Crystal record: Sc2RhGa3 (P63/mmc)

The starting structure is a calculated one from the Open Quantum Materials Database.

How was it computed?
The geometry is from r2SCAN (our DFT code, 500 eV cutoff) under symmetry constraints. Single-point runs followed with the hybrid HSE12s (our DFT code). Values from PBEsol (our DFT code) and the machine-learned potential PET-OMat-S follow a separate relaxation.

Computing times, on virtual CPUs of a shared AMD EPYC server
Method | k-points | One run
r2SCAN (our DFT code) | 7×7×4 | 51 s on 1 CPU
r2SCAN (GPAW) | 7×7×4 | not given
PBEsol (our DFT code) | 7×7×4 | 32 s on 1 CPU
r2SCAN+rVV10 (our DFT code) | 7×7×4 | 38 s on 1 CPU
HSE06 (our DFT code) | 7×7×4 | 38 s on 8 CPUs
HSE12s (our DFT code) | 7×7×4 | 65 s on 8 CPUs
PET-OMat-S | n/a | under 1 s on 1 CPU
One run is the wall time to compute the 12-atom cell from scratch, at fixed geometry with those k-points, plus any analysis of its bands, orbitals and charges, which differs between methods.

HSE12s tends to make a metal's bands too wide and its moments too large, so a GGA is often nearer to measurement. HSE12s is a refit of the screened hybrid HSE06, with more exact exchange of half the range. The density of states is a broadened average over interpolated bands, and can be 20% or more from the value at the Fermi level itself.

Where are the atoms?
{"space_group": "P63/mmc (No. 194)", "abc_angstrom": [5.254, 5.254, 8.342], "angles": [90, 90, 120], "sites": [["Sc", "4f", 0.3333, 0.6667, 0.0535], ["Ga", "6h", 0.3372, 0.1686, 0.25], ["Rh", "2a", 0, 0, 0]]}

What is known of its stability?
At 0 K, PBEsol finds no imaginary vibration at the zone centre.

What does the calculation predict?
Property | r2SCAN | HSE12s | PBEsol | PET-OMat-S
Formation energy (eV/atom) | −0.823 | n/a | −0.789 | −0.731
Volume per atom (Å³) | 16.62 | n/a | 16.33 | 17.00
Bulk modulus (GPa) | n/a | n/a | 123 | 105
Density of states within 0.4 eV of E_F (states/eV per atom) | 0.54 | 0.33 | 0.66 | n/a
Shear modulus (GPa) | n/a | n/a | 80 | 61
Debye temperature from elasticity (K) | n/a | n/a | 445 | 392
Highest phonon at Γ (cm⁻¹) | n/a | n/a | 305 | 290

It has no band gap in r2SCAN, and the states at the Fermi level are mainly Sc d. It has none in HSE12s either.